Relaxed structures: Ba5SrS2Se4

In Ba5SrS2Se4, every S atom was replaced by O or Te. Each began in the structure of Ba5SrS2Se4, and the atoms and the lattice relaxed within its symmetry.

Ba5SrS2Se4 (C2/m), relaxed in BEEF-vdW (VASP):
{"group": "C2/m", "cell": {"a": 24.113, "b": 4.638, "c": 8.039, "beta": 109.46}, "sites": [["Ba", "2d", 0, 0.5, 0.5], ["Ba", "4i", 0.1683, 0, 0.5002], ["Ba", "4i", 0.1698, 0.5, 0.0047], ["S", "4i", 0.249, 0.5, 0.7459], ["Se", "4i", 0.0812, 0.5, 0.2409], ["Se", "4i", 0.0836, 0, 0.7574], ["Sr", "2a", 0, 0, 0]]}

Ba5SrO2Se4 (C2/m), relaxed in PBEsol (our DFT code):
{"group": "C2/m", "cell": {"a": 22.575, "b": 4.215, "c": 7.851, "beta": 108.81}, "sites": [["Ba", "2d", 0, 0.5, 0.5], ["Ba", "4i", 0.1804, 0.5, 0.2947], ["Ba", "4i", 0.1821, 0, 0.8395], ["O", "4i", 0.2387, 0, 0.1885], ["Se", "4i", 0.0836, 0.5, 0.9116], ["Se", "4i", 0.0931, 0, 0.4075], ["Sr", "2a", 0, 0, 0]]}

Ba5SrO2Se4 (C2/m), relaxed in r2SCAN (our DFT code):
{"group": "C2/m", "cell": {"a": 22.831, "b": 4.282, "c": 7.943, "beta": 108.82}, "sites": [["Ba", "2d", 0, 0.5, 0.5], ["Ba", "4i", 0.1806, 0.5, 0.2966], ["Ba", "4i", 0.1821, 0, 0.8412], ["O", "4i", 0.2396, 0, 0.1916], ["Se", "4i", 0.0835, 0.5, 0.9126], ["Se", "4i", 0.0934, 0, 0.4087], ["Sr", "2a", 0, 0, 0]]}

Ba5SrO2Se4 (C2/m), relaxed in BEEF-vdW (VASP):
{"group": "C2/m", "cell": {"a": 23.121, "b": 4.322, "c": 8.012, "beta": 108.71}, "sites": [["Ba", "2d", 0, 0.5, 0.5], ["Ba", "4i", 0.179, 0.5, 0.2957], ["Ba", "4i", 0.1818, 0, 0.8419], ["O", "4i", 0.2392, 0, 0.1912], ["Se", "4i", 0.0833, 0.5, 0.9119], ["Se", "4i", 0.0928, 0, 0.4091], ["Sr", "2a", 0, 0, 0]]}

Ba5SrTe2Se4 (C2/m), relaxed in PBEsol (our DFT code):
{"group": "C2/m", "cell": {"a": 24.386, "b": 4.674, "c": 8.097, "beta": 109.39}, "sites": [["Ba", "2d", 0, 0.5, 0.5], ["Ba", "4i", 0.1577, 0, 0.4892], ["Ba", "4i", 0.1594, 0.5, 0.9944], ["Se", "4i", 0.0763, 0.5, 0.2361], ["Se", "4i", 0.0784, 0, 0.7522], ["Sr", "2a", 0, 0, 0], ["Te", "4i", 0.249, 0.5, 0.746]]}

Ba5SrTe2Se4 (C2/m), relaxed in r2SCAN (our DFT code):
{"group": "C2/m", "cell": {"a": 24.757, "b": 4.747, "c": 8.226, "beta": 109.4}, "sites": [["Ba", "2d", 0, 0.5, 0.5], ["Ba", "4i", 0.1578, 0, 0.4894], ["Ba", "4i", 0.1594, 0.5, 0.9943], ["Se", "4i", 0.0762, 0.5, 0.2359], ["Se", "4i", 0.0783, 0, 0.7523], ["Sr", "2a", 0, 0, 0], ["Te", "4i", 0.249, 0.5, 0.7463]]}

Ba5SrTe2Se4 (C2/m), relaxed in BEEF-vdW (VASP):
{"group": "C2/m", "cell": {"a": 24.973, "b": 4.787, "c": 8.294, "beta": 109.39}, "sites": [["Ba", "2d", 0, 0.5, 0.5], ["Ba", "4i", 0.1582, 0, 0.4898], ["Ba", "4i", 0.1595, 0.5, 0.9943], ["Se", "4i", 0.0766, 0.5, 0.2367], ["Se", "4i", 0.0785, 0, 0.752], ["Sr", "2a", 0, 0, 0], ["Te", "4i", 0.249, 0.5, 0.7466]]}
